Relaxed structures: CuAl3

In CuAl3, one Al atom in 24 (next to 12 Al) was replaced by Cd, In or Sn. All runs used one cell of 32 atoms, in which the atoms and the lattice relaxed.

Cd substituting for Al (next to 12 Al) in CuAl3 (P4/mmm), 1 in 24, relaxed in r2SCAN:
{"group": "I4/mmm", "cell": {"a": 7.882, "c": 15.249}, "sites": [["Al", "2b", 0, 0, 0.5], ["Al", "4c", 0, 0.5, 0], ["Al", "8h", 0.2451, 0.2451, 0.5], ["Al", "16n", 0, 0.2497, 0.3616], ["Al", "16n", 0, 0.2531, 0.1408], ["Cd", "2a", 0, 0, 0], ["Cu", "4d", 0, 0.5, 0.25], ["Cu", "4e", 0, 0, 0.2508], ["Cu", "8f", 0.25, 0.25, 0.25]]}

Cd substituting for Al (next to 12 Al) in CuAl3 (P4/mmm), 1 in 24, relaxed in PBEsol:
{"group": "I4/mmm", "cell": {"a": 7.899, "c": 15.248}, "sites": [["Al", "2b", 0, 0, 0.5], ["Al", "4c", 0, 0.5, 0], ["Al", "8h", 0.2454, 0.2454, 0.5], ["Al", "16n", 0, 0.2497, 0.3608], ["Al", "16n", 0, 0.2527, 0.1415], ["Cd", "2a", 0, 0, 0], ["Cu", "4d", 0, 0.5, 0.25], ["Cu", "4e", 0, 0, 0.251], ["Cu", "8f", 0.25, 0.25, 0.25]]}

In substituting for Al (next to 12 Al) in CuAl3 (P4/mmm), 1 in 24, relaxed in r2SCAN:
{"group": "I4/mmm", "cell": {"a": 7.901, "c": 15.253}, "sites": [["Al", "2b", 0, 0, 0.5], ["Al", "4c", 0, 0.5, 0], ["Al", "8h", 0.2433, 0.2433, 0.5], ["Al", "16n", 0, 0.2495, 0.3608], ["Al", "16n", 0, 0.2545, 0.1414], ["Cu", "4d", 0, 0.5, 0.25], ["Cu", "4e", 0, 0, 0.25], ["Cu", "8f", 0.25, 0.25, 0.25], ["In", "2a", 0, 0, 0]]}

In substituting for Al (next to 12 Al) in CuAl3 (P4/mmm), 1 in 24, relaxed in PBEsol:
{"group": "I4/mmm", "cell": {"a": 7.923, "c": 15.24}, "sites": [["Al", "2b", 0, 0, 0.5], ["Al", "4c", 0, 0.5, 0], ["Al", "8h", 0.2434, 0.2434, 0.5], ["Al", "16n", 0, 0.2495, 0.36], ["Al", "16n", 0, 0.2541, 0.1421], ["Cu", "4d", 0, 0.5, 0.25], ["Cu", "4e", 0, 0, 0.2501], ["Cu", "8f", 0.25, 0.25, 0.25], ["In", "2a", 0, 0, 0]]}

Sn substituting for Al (next to 12 Al) in CuAl3 (P4/mmm), 1 in 24, relaxed in r2SCAN:
{"group": "I4/mmm", "cell": {"a": 7.927, "c": 15.164}, "sites": [["Al", "2b", 0, 0, 0.5], ["Al", "4c", 0, 0.5, 0], ["Al", "8h", 0.2425, 0.2425, 0.5], ["Al", "16n", 0, 0.2493, 0.3608], ["Al", "16n", 0, 0.2551, 0.1413], ["Cu", "4d", 0, 0.5, 0.25], ["Cu", "4e", 0, 0, 0.2497], ["Cu", "8f", 0.25, 0.25, 0.25], ["Sn", "2a", 0, 0, 0]]}

Sn substituting for Al (next to 12 Al) in CuAl3 (P4/mmm), 1 in 24, relaxed in PBEsol:
{"group": "I4/mmm", "cell": {"a": 7.949, "c": 15.154}, "sites": [["Al", "2b", 0, 0, 0.5], ["Al", "4c", 0, 0.5, 0], ["Al", "8h", 0.2424, 0.2424, 0.5], ["Al", "16n", 0, 0.2493, 0.36], ["Al", "16n", 0, 0.2547, 0.142], ["Cu", "4d", 0, 0.5, 0.25], ["Cu", "4e", 0, 0, 0.2498], ["Cu", "8f", 0.25, 0.25, 0.25], ["Sn", "2a", 0, 0, 0]]}
